Relaxed structures: SrLa2SnO6

In SrLa2SnO6, every Sn atom was replaced by Ti, Hf or Pb. Each began in the structure of SrLa2SnO6, and the atoms and the lattice relaxed within its symmetry.

SrLa2SnO6 (R-3), relaxed in LAK (VASP):
{"group": "R-3", "cell": {"a": 6.163, "c": 14.619}, "sites": [["La", "6c", 0, 0, 0.2707], ["O", "18f", 0.0207, 0.2819, 0.5856], ["Sn", "3b", 0, 0, 0.5], ["Sr", "3a", 0, 0, 0]]}

SrLa2SnO6 (R-3), relaxed in PBEsol+D3 (SIESTA):
{"group": "R-3", "cell": {"a": 6.095, "c": 14.364}, "sites": [["La", "6c", 0, 0, 0.2728], ["O", "18f", 0.0228, 0.2845, 0.5878], ["Sn", "3b", 0, 0, 0.5], ["Sr", "3a", 0, 0, 0]]}

SrLa2TiO6 (R-3), relaxed in PBEsol (VASP):
{"group": "R-3", "cell": {"a": 6.011, "c": 13.881}, "sites": [["La", "6c", 0, 0, 0.2704], ["O", "18f", 0.0234, 0.275, 0.5848], ["Sr", "3a", 0, 0, 0], ["Ti", "3b", 0, 0, 0.5]]}

SrLa2TiO6 (R-3), relaxed in LAK (VASP):
{"group": "R-3", "cell": {"a": 6.077, "c": 14.145}, "sites": [["La", "6c", 0, 0, 0.2673], ["O", "18f", 0.0246, 0.277, 0.5833], ["Sr", "3a", 0, 0, 0], ["Ti", "3b", 0, 0, 0.5]]}

SrLa2HfO6 (R-3), relaxed in HSE06 (VASP):
{"group": "R-3", "cell": {"a": 6.115, "c": 14.658}, "sites": [["Hf", "3b", 0, 0, 0.5], ["La", "6c", 0, 0, 0.2759], ["O", "18f", 0.0164, 0.2779, 0.587], ["Sr", "3a", 0, 0, 0]]}

SrLa2HfO6 (R-3), relaxed in PBEsol (VASP):
{"group": "R-3", "cell": {"a": 6.097, "c": 14.523}, "sites": [["Hf", "3b", 0, 0, 0.5], ["La", "6c", 0, 0, 0.2751], ["O", "18f", 0.0173, 0.2788, 0.5876], ["Sr", "3a", 0, 0, 0]]}

SrLa2HfO6 (R-3), relaxed in LAK (VASP):
{"group": "R-3", "cell": {"a": 6.162, "c": 14.72}, "sites": [["Hf", "3b", 0, 0, 0.5], ["La", "6c", 0, 0, 0.2714], ["O", "18f", 0.0184, 0.2807, 0.5858], ["Sr", "3a", 0, 0, 0]]}

SrLa2PbO6 (R-3), relaxed in PBEsol (VASP):
{"group": "R-3", "cell": {"a": 6.188, "c": 14.974}, "sites": [["La", "6c", 0, 0, 0.2807], ["O", "18f", 0.0152, 0.2847, 0.5912], ["Pb", "3b", 0, 0, 0.5], ["Sr", "3a", 0, 0, 0]]}

SrLa2PbO6 (R-3), relaxed in LAK (VASP):
{"group": "R-3", "cell": {"a": 6.257, "c": 15.153}, "sites": [["La", "6c", 0, 0, 0.2769], ["O", "18f", 0.016, 0.2863, 0.5897], ["Pb", "3b", 0, 0, 0.5], ["Sr", "3a", 0, 0, 0]]}

SrLa2PbO6 (R-3), relaxed in PBEsol+D3 (SIESTA):
{"group": "R-3", "cell": {"a": 6.179, "c": 14.963}, "sites": [["La", "6c", 0, 0, 0.2797], ["O", "18f", 0.0181, 0.2876, 0.5917], ["Pb", "3b", 0, 0, 0.5], ["Sr", "3a", 0, 0, 0]]}

SrLa2TiO6 (R-3), held on the lattice of SrLa2SnO6, relaxed in HSE06 (VASP):
{"group": "R-3", "cell": {"a": 6.116, "c": 14.522}, "sites": [["La", "6c", 0, 0, 0.278], ["O", "18f", 0.017, 0.2679, 0.5845], ["Sr", "3a", 0, 0, 0], ["Ti", "3b", 0, 0, 0.5]]}

SrLa2TiO6 (R-3), held on the lattice of SrLa2SnO6, relaxed in PBEsol (VASP):
{"group": "R-3", "cell": {"a": 6.107, "c": 14.434}, "sites": [["La", "6c", 0, 0, 0.278], ["O", "18f", 0.0175, 0.2687, 0.5852], ["Sr", "3a", 0, 0, 0], ["Ti", "3b", 0, 0, 0.5]]}

SrLa2TiO6 (R-3), held on the lattice of SrLa2SnO6, relaxed in r2SCAN (VASP):
{"group": "R-3", "cell": {"a": 6.127, "c": 14.475}, "sites": [["La", "6c", 0, 0, 0.2757], ["O", "18f", 0.0191, 0.2702, 0.5845], ["Sr", "3a", 0, 0, 0], ["Ti", "3b", 0, 0, 0.5]]}

SrLa2TiO6 (R-3), held on the lattice of SrLa2SnO6, relaxed in LAK (VASP):
{"group": "R-3", "cell": {"a": 6.163, "c": 14.62}, "sites": [["La", "6c", 0, 0, 0.2737], ["O", "18f", 0.0194, 0.2713, 0.5838], ["Sr", "3a", 0, 0, 0], ["Ti", "3b", 0, 0, 0.5]]}
